Tetragonal Eu2Co2In from first principles

The starting structure is that of La2Ni2In (Pbam), with La replaced by Eu, and Ni replaced by Co.

VASP relaxed the atoms and the lattice in PBE+U, with PBE PAW potentials (Co, In_d, Eu), a 520 eV cutoff, Gaussian smearing of 0.1 eV, U = 6 eV on Eu f and 4×4×6 k-points along the computed cell's own vectors. The spins are collinear and spin–orbit coupling is left out, so no moment has an orbital part. An atom's moment is the part within a sphere round it, so the atoms' moments needn't add up to the cell's. In a test, such moments on V to Ni lay typically 0.2 to 0.4 μB from measured ordered moments. In a test, a search of spin orders like the one below ended with antiparallel spins for three in four known antiferromagnets, and with parallel ones for seven in eight ferromagnets.

Computing times, on virtual CPUs of a shared server
Method | k-points | Work | Runs | Total CPU time
PBE+U (VASP) | 4×4×6 | 1 cell of 10 atoms, relaxed | 6 | 33 h
A total includes any relaxation, mostly from another method's geometry, and further runs for band edges, spin states, other properties or references, whose cells and meshes can differ.

The atoms moved far, or the cell changed much in shape, as it relaxed. So its bonds may not be those of the starting structure. The PBE+U formation energy is against the pure elements, each relaxed by the same method, and has no fitted corrections. In a test on known compounds, such values lay typically 0.05 eV per atom from measured enthalpies, and over 0.18 in one case of ten.

The crystal is tetragonal (P4/mbm). Its 10-atom cell in fractional coordinates:
a, b, c = 7.166, 7.166, 4.522 Å; α, β, γ = 90°, 90°, 90°
Co 0.1095 0.3905 0
Co 0.8905 0.6095 0
Co 0.3905 0.8905 0
Co 0.6095 0.1095 0
In 0.5 0.5 0
In 0 0 0
Eu 0.6787 0.8213 0.5
Eu 0.3213 0.1787 0.5
Eu 0.8213 0.3213 0.5
Eu 0.1787 0.6787 0.5

Spin moments in μB, in the same order of atoms:
PBE+U: −1.46 −1.46 −1.46 −1.46 0.06 0.06 6.79 6.79 6.79 6.79

Net spin moment of the 10-atom cell: PBE+U gives 23.92 μB
Formation energy: PBE+U gives 0.057 eV/atom
Volume: PBE+U gives 23.22 Å³ per atom

In PBE+U the state given has antiparallel spins that don't cancel, and no gap or one of under 0.1 eV. Its spins started with sizes of 2.5 μB on Co and 7 μB on Eu. The crystal was first relaxed from a start with the spin of Eu opposed to those of the 3d metals, and two other patterns of signs were then tried at that geometry. The first state is the one given. The nearest other had parallel spins, with a net moment of 33.14 μB for this cell, and lay 56 meV per atom of Co or Eu above it. An order that wasn't tried may lie lower. The relaxation kept the symmetry of the atoms and their starting spins. Any distortions of under 0.02 Å were then averaged out. The crystal started in the space group Pbam and ended in P4/mbm.

As the formation energy is positive, the crystal is unstable against its elements in this method.